Orthorhombic Cu2Pd4AuSn from first principles

This crystal was modelled from Cu6InSn (P-6m2) by replacing In by Au, then replacing 66.7% of the Cu by Pd in an ordered pattern.

How was it computed?
The geometry is from r2SCAN (our DFT code, 500 eV cutoff) under symmetry constraints. Values from the hybrid HSE06 (our DFT code), PBEsol (our DFT code) and the machine-learned potential PET-MAD-S 1.6 follow a separate relaxation.

Computing times, on virtual CPUs of a shared AMD EPYC server
Method | k-points | One run
r2SCAN (our DFT code) | 8×8×8 | 2.3 min on 1 CPU
r2SCAN (GPAW) | 8×8×8 | not given
PBEsol (our DFT code) | 8×8×8 | 96 s on 1 CPU
mBEEF (VASP) | 8×8×8 | not given
MS2 (GPAW) | 8×8×8 | not given
HSE06 (our DFT code) | 7×7×7 | 68 s on 8 CPUs
PET-MAD-S 1.6 | n/a | under 1 s on 1 CPU
One run is the wall time to compute the 8-atom cell from scratch, at fixed geometry with those k-points, plus any analysis of its bands, orbitals and charges, which differs between methods.

HSE06 tends to make a metal's bands too wide and its moments too large, so a GGA is often nearer to measurement. The density of states is a broadened average over interpolated bands, and can be 20% or more from the value at the Fermi level itself.

Where are the atoms?
{"space_group": "Amm2 (No. 38)", "abc_angstrom": [4.512, 5.749, 9.289], "angles": [90, 90, 90], "sites": [["Pd", "4d", 0, 0.2481, 0.238], ["Cu", "2a", 0, 0, 0.4798], ["Pd", "4e", 0.5, 0.2417, 0.4301], ["Cu", "2b", 0.5, 0, 0.1789], ["Au", "2a", 0, 0, 0.9917], ["Sn", "2b", 0.5, 0, 0.6802]]}

What does the calculation predict?
Property | r2SCAN | HSE06 | PBEsol | PET-MAD-S 1.6
Formation energy (eV/atom) | −0.278 | −0.406 | −0.287 | −0.255
Volume per atom (Å³) | 15.06 | 15.19 | 14.74 | 15.15
Bulk modulus (GPa) | n/a | n/a | n/a | 138
Density of states within 0.4 eV of E_F (states/eV per atom) | 0.33 | 0.26 | 0.36 | n/a

It has no band gap in r2SCAN. It has none in HSE06 either.

What is known of its stability?
At 0 K, PET-MAD-S 1.6 finds no imaginary vibration in a supercell of 64 atoms. Its r2SCAN energy of mixing from Cu6AuSn and Pd6AuSn in the P-6m2 structure is −88 meV/atom.